Relaxed structures: Cd

Hydrostatic pressure was applied to Cd. The atoms and the lattice relaxed at each pressure.

Cd (P63/mmc), relaxed in LDA (CP2K):
{"group": "P6_3/mmc", "cell": {"a": 2.946, "c": 5.438}, "sites": [["Cd", "2c", "1/3", "2/3", 0.25]]}

Cd (P63/mmc), at 2 GPa, relaxed in LDA (CP2K):
{"group": "P6_3/mmc", "cell": {"a": 2.928, "c": 5.354}, "sites": [["Cd", "2c", "1/3", "2/3", 0.25]]}

Cd (P63/mmc), at 4 GPa, relaxed in LDA (CP2K):
{"group": "P6_3/mmc", "cell": {"a": 2.912, "c": 5.287}, "sites": [["Cd", "2c", "1/3", "2/3", 0.25]]}

Cd (P63/mmc), at 6 GPa, relaxed in PBEsol (VASP):
{"group": "P6_3/mmc", "cell": {"a": 2.913, "c": 5.248}, "sites": [["Cd", "2c", "1/3", "2/3", 0.25]]}

Cd (P63/mmc), at 6 GPa, relaxed in PBEsol+D3(BJ) (Quantum ESPRESSO):
{"group": "P6_3/mmc", "cell": {"a": 2.881, "c": 5.162}, "sites": [["Cd", "2c", "1/3", "2/3", 0.25]]}

Cd (P63/mmc), at 6 GPa, relaxed in r2SCAN (VASP):
{"group": "P6_3/mmc", "cell": {"a": 2.937, "c": 5.326}, "sites": [["Cd", "2c", "1/3", "2/3", 0.25]]}

Cd (P63/mmc), at 6 GPa, relaxed in LDA (CP2K):
{"group": "P6_3/mmc", "cell": {"a": 2.896, "c": 5.233}, "sites": [["Cd", "2c", "1/3", "2/3", 0.25]]}
